Relaxed structures from a DFT study of As on O's site in HfO2 (P21/c)

They can include metastable forms and reference structures, such as a clean host or a free molecule. Learned potentials proposed many of the starting structures, and made any amorphous part.

A periodic cell (AsHf24O47, charge +4, atomic moments summing to 0.8 μB), relaxed in r2SCAN:
72
Lattice="5.9776 -5.1817 -5.2301 5.9776 5.1817 -5.2301 3.3847 0 10.4407" pbc="T T T"
O 8.509 0.895 -7.051
Hf 10.181 -0.221 -6.77
Hf 7.281 2.368 -6.353
Hf 7.282 -2.774 -6.328
O 9.011 -1.734 -6.061
O 10.731 1.321 -5.293
O 6.208 3.934 -5.188
O 6.217 -1.261 -5.119
O 11.274 -1.241 -5.133
O 7.999 -3.466 -4.38
O 7.952 1.806 -4.388
Hf 9.697 -2.386 -4.173
Hf 9.654 2.84 -4.152
Hf 6.845 0.214 -3.729
Hf 11.67 0.257 -3.627
O 8.59 -0.817 -3.46
O 5.263 1.364 -2.763
O 10.267 1.363 -2.67
O 5.574 -3.858 -2.637
O 5.719 -1.283 -2.523
O 10.857 -1.325 -2.524
O 5.856 3.869 -2.514
O 12.684 0.798 -1.896
O 7.528 0.798 -1.757
O 2.436 0.88 -1.836
Hf 4.141 -0.157 -1.564
Hf 14.463 -0.147 -1.584
Hf 9.25 -0.245 -1.521
Hf 6.364 2.329 -1.152
Hf 6.263 -2.599 -1.034
O 8.146 -1.902 -0.928
O 8.197 3.438 -0.889
O 2.982 -1.662 -0.776
As 7.579 5.154 -0.302
O 4.86 1.278 -0.15
O 9.988 1.235 -0.105
O 10.445 -1.273 0.073
O 5.312 -1.209 0.069
O 7.132 -3.472 0.784
O 12.341 1.679 0.778
O 7.188 1.816 0.796
Hf 9.001 2.688 1.042
Hf 8.936 -2.375 1.059
Hf 0.846 0.135 1.39
Hf 6.101 0.263 1.439
O 7.75 4.498 1.387
Hf 11.148 0.174 1.511
O 7.78 -0.839 1.69
O 12.9 -0.853 1.769
O 2.626 -0.72 1.941
O 9.51 -3.842 2.446
O 4.481 1.338 2.447
O 9.57 1.302 2.474
O 5.076 -1.43 2.614
O 9.933 3.839 2.636
O 10.05 -1.344 2.694
O 6.7 0.796 3.396
Hf 3.811 -0.241 3.577
Hf 8.465 -0.226 3.67
Hf 5.637 -2.866 4.15
Hf 5.623 2.417 4.103
O 7.334 3.454 4.27
O 7.338 -1.775 4.383
O 9.089 -3.947 5.074
O 4.064 1.232 5.071
O 9.106 1.247 5.056
O 4.567 -1.298 5.269
O 6.317 1.758 5.991
Hf 8.032 2.787 6.245
Hf 8.042 -2.361 6.287
Hf 5.151 0.228 6.713
O 6.825 -0.88 6.997

A periodic cell (AsHf24O47, charge +3), relaxed in r2SCAN:
72
Lattice="5.9776 -5.1817 -5.2301 5.9776 5.1817 -5.2301 3.3847 0 10.4407" pbc="T T T"
O 8.484 0.854 -7.049
Hf 10.166 -0.265 -6.776
Hf 7.293 -2.796 -6.299
Hf 7.302 2.34 -6.33
O 9.024 -1.764 -6.038
O 10.699 1.241 -5.3
O 11.36 -1.239 -5.181
O 6.177 3.895 -5.152
O 6.242 -1.285 -5.09
O 8.037 -3.49 -4.37
O 7.952 1.78 -4.396
Hf 9.8 -2.362 -4.187
Hf 9.655 2.779 -4.1
Hf 6.854 0.209 -3.704
Hf 11.992 0.181 -3.736
O 8.635 -0.748 -3.512
O 5.262 1.326 -2.735
O 10.425 1.303 -2.727
O 5.456 -3.909 -2.649
O 10.992 -1.324 -2.566
O 5.805 3.843 -2.551
O 5.765 -1.338 -2.468
As 8.595 -2.974 -1.925
O 12.786 0.897 -1.89
O 2.484 0.849 -1.755
O 7.628 0.885 -1.822
Hf 14.448 -0.244 -1.583
Hf 9.378 -0.132 -1.6
Hf 4.205 -0.178 -1.489
Hf 6.447 2.381 -1.125
Hf 6.105 -2.737 -0.952
O 3.03 -1.725 -0.769
O 7.958 -1.64 -0.789
O 8.161 3.512 -0.809
O 4.906 1.282 -0.14
O 10.029 1.286 -0.141
O 10.364 -1.266 0.069
O 5.271 -1.245 0.163
O 7.169 -3.526 0.662
O 7.223 1.712 0.762
O 12.355 1.664 0.8
Hf 8.891 -2.383 1.147
Hf 8.913 2.793 1.081
Hf 0.816 0.12 1.403
Hf 6.08 0.228 1.483
Hf 11.111 0.194 1.503
O 7.703 -0.947 1.829
O 12.814 -0.924 1.799
O 7.733 4.281 1.793
O 2.551 -0.835 1.915
O 9.569 -3.88 2.415
O 4.514 1.187 2.421
O 9.552 1.302 2.468
O 4.964 -1.437 2.73
O 10.036 -1.357 2.727
O 10.047 3.814 2.717
O 6.779 0.874 3.379
Hf 3.542 -0.419 3.69
Hf 8.479 -0.224 3.705
Hf 5.668 -2.866 4.149
Hf 5.624 2.397 4.061
O 7.271 3.468 4.412
O 7.312 -1.71 4.473
O 3.713 1.424 4.777
O 9.117 -3.948 5.078
O 9.089 1.236 5.092
O 4.533 -1.195 5.351
O 6.176 1.691 5.964
Hf 8.068 -2.393 6.314
Hf 7.987 2.758 6.285
Hf 5.219 0.132 6.847
O 6.881 -0.912 7.078

A periodic cell (AsHf24O47, charge +2, atomic moments summing to 0.7 μB), relaxed in r2SCAN:
72
Lattice="5.9776 -5.1817 -5.2301 5.9776 5.1817 -5.2301 3.3847 0 10.4407" pbc="T T T"
O 8.437 0.854 -7.055
Hf 10.124 -0.248 -6.78
Hf 7.278 2.367 -6.364
Hf 7.251 -2.788 -6.33
O 8.998 -1.768 -6.054
O 10.666 1.259 -5.313
O 11.343 -1.223 -5.187
O 6.167 3.914 -5.181
O 6.214 -1.279 -5.108
O 8.03 -3.534 -4.41
O 7.924 1.829 -4.406
Hf 9.817 -2.364 -4.197
Hf 9.627 2.832 -4.104
Hf 6.839 0.231 -3.736
Hf 11.954 0.208 -3.75
O 8.631 -0.706 -3.567
O 5.262 1.36 -2.759
O 5.319 -3.884 -2.685
O 10.387 1.34 -2.741
O 10.921 -1.326 -2.56
O 5.785 3.875 -2.551
O 5.689 -1.291 -2.505
As 8.262 -3.023 -2.253
O 12.736 0.9 -1.904
O 2.431 0.886 -1.829
O 7.598 0.877 -1.838
Hf 9.344 -0.153 -1.612
Hf 14.41 -0.226 -1.604
Hf 4.141 -0.138 -1.555
Hf 6.44 2.397 -1.146
Hf 6.057 -2.701 -0.997
O 3.017 -1.707 -0.804
O 8.006 -1.698 -0.843
O 8.146 3.548 -0.838
O 4.879 1.302 -0.177
O 9.984 1.256 -0.165
O 10.373 -1.283 0.044
O 5.249 -1.209 0.141
O 7.144 -3.539 0.611
O 7.208 1.727 0.727
O 12.298 1.683 0.774
Hf 8.877 -2.416 1.06
Hf 8.897 2.813 1.054
Hf 0.737 0.123 1.406
Hf 6.085 0.234 1.462
Hf 11.084 0.19 1.475
O 7.714 -0.948 1.781
O 12.809 -0.893 1.774
O 7.697 4.297 1.767
O 2.522 -0.784 1.893
O 9.502 -3.85 2.446
O 4.608 1.253 2.41
O 9.537 1.318 2.437
O 4.926 -1.38 2.708
O 10.036 -1.357 2.688
O 10.013 3.843 2.682
O 6.806 0.87 3.374
Hf 3.516 -0.309 3.693
Hf 8.474 -0.23 3.671
Hf 5.601 -2.838 4.12
Hf 5.592 2.365 4.067
O 7.29 -1.72 4.419
O 7.255 3.473 4.381
O 3.978 1.242 5.044
O 9.081 -3.937 5.082
O 9.096 1.243 5.058
O 4.518 -1.276 5.317
O 6.274 1.715 5.976
Hf 7.991 -2.354 6.291
Hf 7.981 2.776 6.259
Hf 5.115 0.213 6.721
O 6.807 -0.863 7.01

A periodic cell (AsHf24O47, charge +1), relaxed in r2SCAN:
72
Lattice="5.9776 -5.1817 -5.2301 5.9776 5.1817 -5.2301 3.3847 0 10.4407" pbc="T T T"
O 8.432 0.851 -7.049
Hf 10.124 -0.242 -6.763
Hf 7.282 2.371 -6.362
Hf 7.254 -2.808 -6.333
O 8.986 -1.764 -6.049
O 10.679 1.261 -5.323
O 11.333 -1.23 -5.172
O 6.168 3.917 -5.177
O 6.221 -1.289 -5.098
O 8.078 -3.637 -4.498
O 7.931 1.833 -4.413
Hf 9.776 -2.374 -4.173
Hf 9.652 2.837 -4.113
Hf 11.941 0.216 -3.75
Hf 6.856 0.231 -3.734
O 8.663 -0.666 -3.582
O 5.271 1.374 -2.763
O 5.267 -3.883 -2.696
O 10.387 1.353 -2.738
O 5.663 -1.258 -2.508
O 10.906 -1.323 -2.54
O 5.781 3.883 -2.538
As 8.192 -3.119 -2.277
O 2.444 0.903 -1.871
O 12.722 0.895 -1.889
O 7.592 0.869 -1.835
Hf 9.33 -0.183 -1.603
Hf 14.402 -0.222 -1.603
Hf 4.139 -0.13 -1.55
Hf 6.438 2.401 -1.139
Hf 6.08 -2.681 -1.038
O 3.014 -1.701 -0.816
O 8.044 -1.711 -0.789
O 8.136 3.559 -0.833
O 9.976 1.248 -0.169
O 4.886 1.311 -0.186
O 10.4 -1.285 0.059
O 5.252 -1.193 0.133
O 7.129 -3.523 0.648
O 7.22 1.721 0.722
O 12.286 1.69 0.773
Hf 8.898 2.821 1.048
Hf 8.873 -2.415 1.057
Hf 0.738 0.129 1.416
Hf 6.088 0.232 1.461
Hf 11.084 0.191 1.475
O 7.726 -0.939 1.799
O 12.81 -0.892 1.779
O 7.688 4.296 1.771
O 2.516 -0.828 1.877
O 4.658 1.287 2.397
O 9.54 1.323 2.436
O 9.494 -3.857 2.456
O 4.928 -1.358 2.699
O 10.042 -1.358 2.694
O 10.007 3.847 2.684
O 6.824 0.872 3.383
Hf 3.475 -0.268 3.671
Hf 8.478 -0.234 3.677
Hf 5.579 -2.825 4.115
Hf 5.591 2.36 4.069
O 7.291 -1.725 4.417
O 7.259 3.471 4.381
O 9.073 -3.937 5.087
O 4.021 1.232 5.078
O 9.106 1.24 5.061
O 4.509 -1.283 5.317
O 6.3 1.709 5.975
Hf 7.985 -2.354 6.298
Hf 7.984 2.781 6.262
Hf 5.11 0.217 6.706
O 6.796 -0.867 7.003

A periodic cell (AsHf24O47, charge +3), relaxed in r2SCAN:
72
Lattice="5.9776 -5.1817 -5.2301 5.9776 5.1817 -5.2301 3.3847 0 10.4407" pbc="T T T"
O 8.519 0.894 -7.026
Hf 10.188 -0.24 -6.725
Hf 7.276 -2.787 -6.31
Hf 7.292 2.367 -6.325
O 8.974 -1.736 -6.04
O 10.713 1.315 -5.277
O 6.227 3.929 -5.162
O 6.214 -1.266 -5.091
O 11.179 -1.328 -5.084
O 7.979 -3.482 -4.369
O 7.959 1.799 -4.355
Hf 9.682 -2.404 -4.129
Hf 9.673 2.832 -4.103
Hf 6.848 0.213 -3.693
Hf 11.734 0.208 -3.686
O 8.58 -0.831 -3.429
O 10.297 1.336 -2.674
O 5.273 1.354 -2.726
O 5.57 -3.862 -2.623
O 5.731 -1.301 -2.486
O 10.871 -1.333 -2.501
O 5.847 3.856 -2.484
O 12.685 0.786 -1.881
O 2.453 0.873 -1.809
O 7.538 0.795 -1.726
Hf 14.462 -0.151 -1.585
Hf 4.156 -0.177 -1.53
Hf 9.278 -0.238 -1.51
Hf 6.373 2.331 -1.098
Hf 6.279 -2.627 -0.999
O 8.166 -1.901 -0.912
O 8.183 3.414 -0.872
O 2.989 -1.667 -0.741
As 7.558 -5.157 -0.325
O 4.859 1.238 -0.109
O 9.991 1.252 -0.095
O 10.464 -1.25 0.094
O 5.324 -1.235 0.102
O 7.153 -3.415 0.84
O 12.344 1.678 0.79
O 7.183 1.808 0.838
Hf 8.946 -2.371 1.072
Hf 8.994 2.711 1.059
Hf 0.853 0.121 1.418
O 7.774 4.502 1.434
Hf 6.089 0.244 1.478
Hf 11.156 0.187 1.534
O 7.792 -0.827 1.715
O 12.902 -0.855 1.8
O 2.625 -0.722 1.965
O 9.533 -3.84 2.461
O 4.479 1.33 2.488
O 9.577 1.309 2.494
O 5.06 -1.428 2.651
O 10.052 -1.342 2.717
O 9.956 3.834 2.663
O 6.717 0.803 3.422
Hf 3.778 -0.216 3.666
Hf 8.473 -0.227 3.691
Hf 5.637 -2.876 4.14
Hf 5.642 2.422 4.124
O 7.357 3.455 4.307
O 7.342 -1.778 4.396
O 9.078 -3.957 5.087
O 9.118 1.244 5.083
O 4.152 1.269 5.105
O 4.576 -1.289 5.303
O 6.362 1.756 6.026
Hf 8.048 -2.375 6.307
Hf 8.054 2.792 6.285
Hf 5.176 0.235 6.736
O 6.842 -0.889 7.022

A periodic cell (AsHf24O47, charge +2, atomic moments summing to 0.7 μB), relaxed in r2SCAN:
72
Lattice="5.9776 -5.1817 -5.2301 5.9776 5.1817 -5.2301 3.3847 0 10.4407" pbc="T T T"
O 8.49 0.884 -7.044
Hf 10.173 -0.227 -6.733
Hf 7.258 -2.788 -6.334
Hf 7.298 2.374 -6.342
O 8.963 -1.731 -6.055
O 10.744 1.307 -5.328
O 6.228 3.928 -5.158
O 6.208 -1.255 -5.128
O 11.182 -1.349 -5.105
O 7.977 -3.467 -4.382
O 7.979 1.791 -4.395
Hf 9.683 -2.39 -4.145
Hf 9.711 2.801 -4.139
Hf 11.885 0.142 -3.715
Hf 6.846 0.23 -3.73
O 8.57 -0.828 -3.462
O 5.472 -3.814 -2.708
O 10.355 1.314 -2.729
O 5.268 1.368 -2.743
O 5.732 -1.264 -2.535
O 10.867 -1.342 -2.515
O 5.836 3.879 -2.494
O 12.722 0.84 -1.89
O 7.557 0.832 -1.797
O 2.446 0.878 -1.822
Hf 4.144 -0.173 -1.556
Hf 9.298 -0.209 -1.553
Hf 14.45 -0.211 -1.605
Hf 6.278 -2.602 -1.081
Hf 6.374 2.328 -1.119
O 8.154 -1.823 -0.929
O 8.18 3.445 -0.919
O 3.021 -1.696 -0.794
As 7.43 -5.037 -0.609
O 4.847 1.235 -0.136
O 9.984 1.256 -0.133
O 5.334 -1.232 0.075
O 10.461 -1.246 0.077
O 7.177 -3.424 0.743
O 7.199 1.746 0.752
O 12.324 1.691 0.768
Hf 8.94 -2.361 1.036
Hf 8.946 2.775 1.065
Hf 0.854 0.149 1.416
Hf 6.074 0.244 1.453
Hf 11.135 0.207 1.507
O 7.767 -0.847 1.715
O 12.876 -0.849 1.8
O 7.698 4.249 1.779
O 2.644 -0.756 1.866
O 9.522 -3.843 2.427
O 4.47 1.322 2.46
O 9.558 1.331 2.467
O 5.05 -1.423 2.632
O 10.039 -1.335 2.692
O 10.039 3.844 2.669
O 6.731 0.844 3.382
Hf 3.732 -0.229 3.626
Hf 8.466 -0.218 3.666
Hf 5.616 -2.876 4.109
Hf 5.625 2.418 4.112
O 7.314 -1.746 4.375
O 7.313 3.477 4.396
O 9.086 -3.942 5.063
O 4.107 1.268 5.066
O 9.108 1.256 5.066
O 4.543 -1.274 5.286
O 6.336 1.748 6.016
Hf 8.034 -2.367 6.27
Hf 8.029 2.81 6.282
Hf 5.153 0.23 6.716
O 6.839 -0.87 6.994

A periodic cell (AsHf24O47, charge +5), relaxed in r2SCAN:
72
Lattice="5.9776 -5.1817 -5.2301 5.9776 5.1817 -5.2301 3.3847 0 10.4407" pbc="T T T"
O 8.504 0.896 -7.063
Hf 10.183 -0.166 -6.833
Hf 7.275 2.371 -6.356
Hf 7.299 -2.756 -6.335
O 9.162 -1.718 -5.99
O 11.76 -0.92 -5.317
O 10.683 1.361 -5.268
O 6.178 3.929 -5.211
O 6.243 -1.262 -5.136
O 7.934 1.814 -4.384
O 7.974 -3.452 -4.339
Hf 9.628 2.858 -4.168
Hf 9.624 -2.451 -4.123
Hf 6.843 0.204 -3.748
O 8.596 -0.816 -3.451
Hf 11.633 0.343 -3.52
O 5.262 1.334 -2.773
O 5.577 -3.887 -2.605
O 10.868 -1.328 -2.582
O 10.226 1.4 -2.619
O 5.846 3.823 -2.584
O 5.716 -1.299 -2.539
O 12.694 0.846 -1.884
O 7.521 0.76 -1.76
O 2.452 0.915 -1.831
Hf 14.469 -0.157 -1.587
Hf 4.141 -0.14 -1.574
Hf 9.234 -0.271 -1.506
Hf 6.402 2.292 -1.202
Hf 6.233 -2.58 -1.027
O 8.123 -1.923 -0.919
O 8.242 3.399 -0.895
O 2.96 -1.637 -0.775
As 7.477 5.024 -0.245
O 9.999 1.205 -0.088
O 4.876 1.369 -0.137
O 10.422 -1.308 0.058
O 5.294 -1.165 0.061
O 7.085 -3.565 0.742
O 12.351 1.676 0.792
O 7.199 1.808 0.773
Hf 8.922 -2.408 1.051
Hf 9.009 2.663 1.061
Hf 0.818 0.102 1.383
Hf 6.106 0.271 1.448
O 7.799 4.474 1.425
Hf 11.135 0.161 1.498
O 7.766 -0.877 1.693
O 12.888 -0.858 1.762
O 2.597 -0.713 1.935
O 9.517 -3.837 2.464
O 4.467 1.316 2.469
O 9.57 1.287 2.48
O 5.066 -1.409 2.622
O 9.95 3.834 2.647
O 10.069 -1.351 2.688
O 6.721 0.813 3.381
Hf 3.767 -0.274 3.574
Hf 8.47 -0.226 3.663
Hf 5.613 2.398 4.101
Hf 5.626 -2.833 4.195
O 7.299 3.467 4.267
O 7.332 -1.75 4.409
O 9.116 -3.934 5.066
O 3.979 1.181 5.077
O 9.095 1.245 5.052
O 4.565 -1.31 5.28
O 6.284 1.747 5.975
Hf 8.02 2.768 6.231
Hf 8.041 -2.35 6.28
Hf 5.136 0.216 6.719
O 6.819 -0.877 7.013

A periodic cell (AsHf48O95, charge -1), relaxed in r2SCAN:
144
Lattice="-4.249 10.3634 -5.2171 -4.249 -10.3634 -5.2171 -6.8419 0 10.4537" pbc="T T T"
Hf -7.584 0.16 -8.915
O -8.755 -1.465 -7.8
O -6.903 -4.422 -6.995
Hf -10.174 -0.188 -6.747
Hf -7.955 -2.806 -6.327
As -7.185 0.395 -6.325
O -6.019 -2.078 -6.151
Hf -8.211 2.602 -6.205
O -6.371 3.481 -5.997
O -4.49 -9.127 -5.342
O -4.418 -4.009 -5.301
O -4.4 1.242 -5.317
O -9.755 1.342 -5.29
O -4.486 6.425 -5.341
O -9.174 -1.293 -5.094
O -7.296 -3.422 -4.399
Hf -5.544 -2.405 -4.157
Hf -5.593 -7.551 -4.14
Hf -10.689 -2.356 -4.136
O -7.509 2.054 -4.088
Hf -5.638 2.809 -4.111
Hf -5.58 7.965 -4.142
Hf -8.414 0.248 -3.768
Hf -3.341 -4.98 -3.684
Hf -8.485 -4.949 -3.717
Hf -3.326 0.227 -3.685
Hf -8.461 5.438 -3.658
Hf -3.357 5.366 -3.7
O -6.712 -0.871 -3.452
O -6.766 -6.023 -3.431
O -11.866 -0.862 -3.401
O -6.691 4.44 -3.441
O -4.966 -8.971 -2.765
O -10.052 -3.846 -2.731
O -4.92 -3.833 -2.726
O -10.052 1.329 -2.693
O -4.935 1.319 -2.735
O -4.902 6.474 -2.735
O -4.485 -6.442 -2.489
O -9.544 -1.332 -2.506
O -4.411 -1.331 -2.502
O -4.449 3.809 -2.509
O -9.548 3.851 -2.463
O -7.757 -4.289 -1.817
O -2.61 -4.315 -1.791
O -7.743 0.792 -1.772
O -12.837 0.852 -1.764
O -2.607 0.859 -1.8
O -7.724 6.054 -1.771
Hf -6.07 -5.337 -1.523
Hf -11.098 -0.217 -1.522
Hf -6.005 -0.229 -1.533
Hf -5.983 4.986 -1.53
Hf -8.913 -2.78 -1.089
Hf -3.787 -2.793 -1.095
Hf -8.87 2.348 -1.109
Hf -3.793 2.361 -1.095
Hf -8.882 7.576 -1.067
O -7.198 -6.873 -0.795
O -12.273 -1.752 -0.802
O -7.171 -1.743 -0.815
O -2.058 -1.728 -0.819
O -7.158 3.442 -0.839
O -2.056 3.424 -0.831
O -7.188 8.669 -0.812
O -10.463 -3.924 -0.111
O -5.369 -3.883 -0.125
O -10.454 1.255 -0.097
O -5.357 1.252 -0.125
O -10.459 6.431 -0.098
O -5.325 6.44 -0.129
O -9.97 -6.429 0.123
O -9.969 -1.253 0.101
O -4.867 -1.245 0.111
O -9.974 3.913 0.138
O -4.862 3.928 0.106
O -4.964 -6.333 0.171
O -8.198 -8.61 0.844
O -13.276 -3.461 0.847
O -8.156 -3.459 0.814
O -3.081 -3.418 0.819
O -8.139 1.728 0.804
O -3.066 1.739 0.802
O -8.159 6.903 0.817
O -13.272 1.706 0.879
Hf -6.466 -7.568 1.14
Hf -11.542 -2.391 1.094
Hf -6.43 -2.375 1.082
Hf -11.541 2.784 1.11
Hf -6.421 2.804 1.075
Hf -9.324 -4.969 1.534
Hf -9.292 0.212 1.504
Hf -4.198 0.213 1.537
Hf -9.323 5.39 1.532
O -7.625 -6.047 1.842
O -12.636 -0.832 1.796
O -7.578 -0.85 1.788
O -2.487 -0.847 1.788
O -12.721 4.292 1.836
O -7.601 4.308 1.798
O -10.903 -3.891 2.513
O -5.787 -3.839 2.51
O -10.867 1.291 2.518
O -5.779 1.34 2.496
O -10.889 6.5 2.512
O -10.401 -6.54 2.75
O -10.278 -1.433 2.677
O -5.294 -1.334 2.729
O -10.412 3.821 2.743
O -5.292 3.849 2.72
O -10.401 9.013 2.741
O -8.573 -4.34 3.436
O -8.58 0.849 3.426
O -3.456 0.875 3.423
O -8.585 6.027 3.434
Hf -11.976 -5.425 3.71
Hf -6.852 -5.416 3.726
Hf -11.724 -0.307 3.73
Hf -6.857 -0.223 3.703
Hf -11.982 4.949 3.72
Hf -6.853 4.963 3.695
Hf -4.632 2.368 4.132
Hf -9.749 7.544 4.15
Hf -9.764 -8.009 4.172
Hf -9.725 -2.867 4.156
Hf -9.734 2.374 4.164
O -8.014 -1.75 4.415
O -8.02 3.455 4.42
O -8.04 -6.922 4.451
O -6.212 1.25 5.104
O -10.858 3.913 5.34
O -10.829 9.085 5.337
O -10.838 -6.481 5.366
O -10.747 -1.278 5.358
O -5.724 -1.255 5.35
O -8.985 -3.481 6.055
O -8.973 1.723 6.052
Hf -7.285 -2.382 6.32
Hf -7.269 2.803 6.319
Hf -5.078 0.214 6.76
O -8.449 -0.867 7.032
O -8.457 4.306 7.021
O -6.639 1.323 7.728
Hf -7.719 -0.226 8.931

A periodic cell (AsHf48O95, charge +1), relaxed in r2SCAN:
144
Lattice="-4.249 10.3634 -5.2171 -4.249 -10.3634 -5.2171 -6.8419 0 10.4537" pbc="T T T"
Hf -7.653 0.17 -8.958
O -9.096 1.39 -7.934
O -8.65 -1.311 -7.671
O -6.924 -4.411 -6.993
Hf -10.264 -0.221 -6.681
Hf -8.029 -2.858 -6.295
Hf -8.25 2.576 -6.286
O -6.188 -1.949 -6.147
O -6.359 3.417 -6.079
As -7.079 0.334 -5.814
O -4.507 -9.131 -5.328
O -4.476 -3.969 -5.314
O -9.747 1.314 -5.283
O -4.38 1.269 -5.334
O -4.509 6.435 -5.33
O -9.257 -1.353 -5.052
O -7.308 1.773 -4.454
O -7.316 -3.471 -4.412
O -7.317 6.912 -4.399
Hf -5.615 -7.54 -4.141
Hf -10.761 -2.404 -4.1
Hf -5.591 -2.405 -4.143
Hf -5.542 2.84 -4.14
Hf -5.606 7.977 -4.119
Hf -8.518 -4.967 -3.698
Hf -3.371 -4.962 -3.691
Hf -8.539 0.119 -3.662
Hf -3.335 0.227 -3.675
Hf -8.487 5.418 -3.666
Hf -3.363 5.391 -3.687
O -6.801 -6.044 -3.415
O -11.904 -0.884 -3.367
O -6.768 4.302 -3.433
O -6.81 -0.985 -3.329
O -10.076 -3.852 -2.701
O -4.952 -3.823 -2.721
O -10.077 1.323 -2.687
O -4.945 1.337 -2.75
O -4.938 6.528 -2.714
O -4.517 -6.432 -2.509
O -9.591 -1.34 -2.457
O -4.442 -1.319 -2.496
O -9.565 3.837 -2.477
O -4.458 3.84 -2.504
O -7.775 -4.279 -1.806
O -2.642 -4.319 -1.793
O -7.725 0.883 -1.837
O -2.629 0.861 -1.796
O -7.738 6.047 -1.799
O -12.874 0.857 -1.749
Hf -6.096 -5.336 -1.522
Hf -11.154 -0.214 -1.485
Hf -6.026 -0.234 -1.516
Hf -6.027 4.953 -1.516
Hf -3.808 -2.795 -1.085
Hf -8.911 2.362 -1.084
Hf -3.81 2.364 -1.082
Hf -8.93 7.547 -1.071
Hf -8.936 -2.789 -1.045
O -7.208 -6.883 -0.788
O -7.22 -1.701 -0.754
O -2.078 -1.729 -0.794
O -2.077 3.428 -0.813
O -7.198 3.461 -0.798
O -7.241 8.652 -0.793
O -12.335 -1.713 -0.737
O -10.504 -3.906 -0.08
O -5.378 -3.909 -0.109
O -5.363 1.247 -0.112
O -10.478 1.257 -0.088
O -10.499 6.42 -0.097
O -5.387 6.395 -0.102
O -9.983 -6.424 0.131
O -4.931 -6.399 0.143
O -4.877 -1.26 0.127
O -10.014 -1.249 0.134
O -9.999 3.909 0.137
O -4.88 3.904 0.114
O -8.21 -8.632 0.845
O -8.174 -3.466 0.83
O -8.146 1.709 0.799
O -3.053 1.708 0.81
O -8.204 6.873 0.81
O -13.31 -3.429 0.872
O -13.311 1.719 0.917
Hf -6.497 -7.572 1.133
Hf -11.585 -2.37 1.132
Hf -6.45 -2.376 1.102
Hf -11.57 2.792 1.114
Hf -6.442 2.805 1.094
Hf -9.352 -4.968 1.544
Hf -9.293 0.211 1.503
Hf -4.222 0.209 1.544
Hf -9.357 5.372 1.543
O -7.645 -6.053 1.841
O -7.599 -0.861 1.819
O -2.474 -0.856 1.836
O -12.741 4.319 1.812
O -7.632 4.297 1.826
O -12.714 -0.777 1.918
O -10.931 -3.88 2.527
O -5.809 -3.857 2.513
O -10.88 1.296 2.516
O -5.788 1.331 2.505
O -10.917 6.496 2.517
O -10.308 -1.432 2.695
O -5.308 -1.342 2.74
O -10.438 3.822 2.743
O -5.316 3.847 2.734
O -10.426 -6.536 2.755
O -10.432 9.009 2.76
O -8.6 -4.354 3.445
O -8.601 0.844 3.434
O -3.471 0.88 3.428
O -8.606 6.042 3.446
Hf -11.999 -5.415 3.714
Hf -6.879 -5.425 3.724
Hf -11.667 -0.267 3.735
Hf -6.872 -0.229 3.719
Hf -12.015 4.96 3.7
Hf -6.872 4.974 3.711
Hf -4.663 2.372 4.145
Hf -9.79 -7.992 4.172
Hf -9.733 -2.876 4.162
Hf -9.713 2.393 4.151
Hf -9.78 7.535 4.156
O -8.061 -6.936 4.45
O -8.039 -1.746 4.427
O -8.027 3.462 4.435
O -6.234 1.252 5.115
O -10.871 3.932 5.34
O -10.867 -6.461 5.364
O -10.795 -1.277 5.358
O -5.747 -1.263 5.361
O -10.863 9.104 5.367
O -9.021 -3.469 6.058
O -8.994 1.736 6.063
Hf -7.305 -2.388 6.327
Hf -7.288 2.806 6.333
Hf -5.109 0.208 6.772
O -8.475 -0.872 7.041
O -8.478 4.321 7.023
O -6.667 1.324 7.741
Hf -7.754 -0.226 8.926
